Relaxed structures: InAl3N4

The amount of C in InAl3N4 was varied, by putting it in place of one N atom (site 3 of 8) in cells of 48 and 16 atoms. In each cell the atoms and the lattice relaxed.

C substituting for N (site 3 of 8) in InAl3N4 (P3m1), 4.17% C, spin-polarized, relaxed in PBEsol (VASP):
{"group": "P31m", "cell": {"a": 5.548, "c": 21.04}, "sites": [["Al", "1a", 0, 0, 0.3683], ["Al", "1a", 0, 0, 0.6372], ["Al", "1a", 0, 0, 0.8721], ["Al", "2b", "1/3", "2/3", 0.371], ["Al", "2b", "1/3", "2/3", 0.6382], ["Al", "2b", "1/3", "2/3", 0.872], ["Al", "3c", 0, 0.3331, 0.755], ["Al", "3c", 0, 0.3331, 0.9889], ["Al", "3c", 0, 0.335, 0.2527], ["C", "1a", 0, 0, 0.4607], ["In", "1a", 0, 0, 0.1226], ["In", "2b", "1/3", "2/3", 0.1219], ["In", "3c", 0, 0.3317, 0.5073], ["N", "1a", 0, 0, 0.2264], ["N", "1a", 0, 0, 0.7275], ["N", "1a", 0, 0, 0.962], ["N", "2b", "1/3", "2/3", 0.2254], ["N", "2b", "1/3", "2/3", 0.4614], ["N", "2b", "1/3", "2/3", 0.7282], ["N", "2b", "1/3", "2/3", 0.962], ["N", "3c", 0, 0.3326, 0.0781], ["N", "3c", 0, 0.3331, 0.845], ["N", "3c", 0, 0.3358, 0.6115], ["N", "3c", 0, 0.3366, 0.3425]]}

C substituting for N (site 3 of 8) in InAl3N4 (P3m1), 12.5% C, relaxed in PBEsol (VASP):
16
Lattice="1.5968 -2.7658 0 -3.1937 0 0 0 0 -21.2887" pbc="T T T"
N -1.597 -0.922 -19.652
In 0 0 -18.72
N 0 0 -16.54
Al -1.597 -0.922 -15.97
N -1.597 -0.922 -14.08
Al 0 0 -13.494
C 0 0 -11.493
In -1.597 -0.922 -10.39
N -1.597 -0.922 -8.204
Al 0 0 -7.641
N 0 0 -5.748
Al -1.597 -0.922 -5.171
N -1.597 -0.922 -3.28
Al 0 0 -2.701
N 0 0 -0.81
Al -1.597 -0.922 -0.236
